Relaxed structures: CaGa2Sb2

One point defect at a time was put into CaGa2Sb2: Ca vacancy; Ga vacancy. The perfect cell has 35 atoms. Its lattice was held, and the atoms relaxed.

CaGa2Sb2 (R-3m), relaxed in r2SCAN (VASP):
{"group": "R-3m", "cell": {"a": 4.305, "c": 26.15}, "sites": [["Ca", "3a", 0, 0, 0], ["Ga", "6c", 0, 0, 0.4534], ["Sb", "6c", 0, 0, 0.2543]]}

CaGa2Sb2 (R-3m), relaxed in revPBE (SIESTA):
{"group": "R-3m", "cell": {"a": 4.403, "c": 26.731}, "sites": [["Ca", "3a", 0, 0, 0], ["Ga", "6c", 0, 0, 0.4529], ["Sb", "6c", 0, 0, 0.2553]]}

A neutral Ca vacancy in CaGa2Sb2 (R-3m), 35-atom cell, relaxed in r2SCAN (VASP):
{"group": "R-3", "cell": {"a": 11.391, "c": 26.15}, "sites": [["Ca", "18f", 0.0501, 0.8102, 0.6667], ["Ga", "6c", 0, 0, 0.4528], ["Ga", "18f", 0.0412, 0.8026, 0.2128], ["Ga", "18f", 0.0479, 0.8119, 0.1183], ["Sb", "6c", 0, 0, 0.2519], ["Sb", "18f", 0.0475, 0.8113, 0.9221], ["Sb", "18f", 0.0498, 0.8099, 0.4137]]}

A neutral Ca vacancy in CaGa2Sb2 (R-3m), 35-atom cell, relaxed in PBE (VASP):
{"group": "R-3", "cell": {"a": 11.509, "c": 26.367}, "sites": [["Ca", "18f", 0.0491, 0.238, 0.6666], ["Ga", "6c", 0, 0, 0.4524], ["Ga", "18f", 0.0403, 0.2387, 0.2132], ["Ga", "18f", 0.0479, 0.2356, 0.118], ["Sb", "6c", 0, 0, 0.2526], ["Sb", "18f", 0.0475, 0.236, 0.9236], ["Sb", "18f", 0.0499, 0.2403, 0.4129]]}

A neutral Ca vacancy in CaGa2Sb2 (R-3m), 35-atom cell, relaxed in revPBE (SIESTA):
{"group": "R-3", "cell": {"a": 11.649, "c": 26.731}, "sites": [["Ca", "18f", 0.0489, 0.8112, 0.6666], ["Ga", "6c", 0, 0, 0.4525], ["Ga", "18f", 0.0401, 0.8013, 0.213], ["Ga", "18f", 0.0481, 0.8127, 0.1179], ["Sb", "6c", 0, 0, 0.2528], ["Sb", "18f", 0.0478, 0.8111, 0.9237], ["Sb", "18f", 0.0499, 0.8097, 0.4127]]}

A neutral Ga vacancy in CaGa2Sb2 (R-3m), 35-atom cell, relaxed in r2SCAN (VASP):
{"group": "R3", "cell": {"a": 11.391, "c": 26.15}, "sites": [["Ca", "3a", 0, 0, 0.8585], ["Ca", "9b", 0.0422, 0.8059, 0.5269], ["Ca", "9b", 0.1394, 0.4304, 0.8569], ["Ga", "3a", 0, 0, 0.3589], ["Ga", "9b", 0.0462, 0.8039, 0.9772], ["Ga", "9b", 0.0542, 0.8121, 0.0719], ["Ga", "9b", 0.1372, 0.4246, 0.4065], ["Ga", "9b", 0.1454, 0.4245, 0.3117], ["Sb", "3a", 0, 0, 0.1109], ["Sb", "3a", 0, 0, 0.6062], ["Sb", "9b", 0.0433, 0.8238, 0.2774], ["Sb", "9b", 0.0467, 0.8078, 0.7788], ["Sb", "9b", 0.1412, 0.4278, 0.6049], ["Sb", "9b", 0.1571, 0.4471, 0.1064]]}

A neutral Ga vacancy in CaGa2Sb2 (R-3m), 35-atom cell, relaxed in PBE (VASP):
{"group": "R3", "cell": {"a": 11.509, "c": 26.367}, "sites": [["Ca", "3a", 0, 0, 0.5701], ["Ca", "9b", 0.0411, 0.2369, 0.2392], ["Ca", "9b", 0.1375, 0.7077, 0.5675], ["Ga", "3a", 0, 0, 0.0698], ["Ga", "9b", 0.0466, 0.2434, 0.6882], ["Ga", "9b", 0.0555, 0.2435, 0.784], ["Ga", "9b", 0.1365, 0.7133, 0.1186], ["Ga", "9b", 0.1453, 0.7221, 0.0228], ["Sb", "3a", 0, 0, 0.3172], ["Sb", "3a", 0, 0, 0.823], ["Sb", "9b", 0.0425, 0.2171, 0.9873], ["Sb", "9b", 0.0467, 0.2389, 0.491], ["Sb", "9b", 0.1411, 0.7134, 0.3157], ["Sb", "9b", 0.1588, 0.7092, 0.8194]]}

A neutral Ga vacancy in CaGa2Sb2 (R-3m), 35-atom cell, relaxed in revPBE (SIESTA):
{"group": "R3", "cell": {"a": 11.649, "c": 26.731}, "sites": [["Ca", "3a", 0, 0, 0.43], ["Ca", "9b", 0.0413, 0.8046, 0.0992], ["Ca", "9b", 0.138, 0.43, 0.4274], ["Ga", "3a", 0, 0, 0.9302], ["Ga", "9b", 0.0465, 0.8031, 0.5481], ["Ga", "9b", 0.0552, 0.8116, 0.6437], ["Ga", "9b", 0.1365, 0.4233, 0.9785], ["Ga", "9b", 0.1449, 0.4231, 0.8828], ["Sb", "3a", 0, 0, 0.1771], ["Sb", "3a", 0, 0, 0.6828], ["Sb", "9b", 0.0432, 0.8242, 0.8463], ["Sb", "9b", 0.0465, 0.8077, 0.3512], ["Sb", "9b", 0.1411, 0.4279, 0.1754], ["Sb", "9b", 0.1575, 0.4476, 0.6803]]}
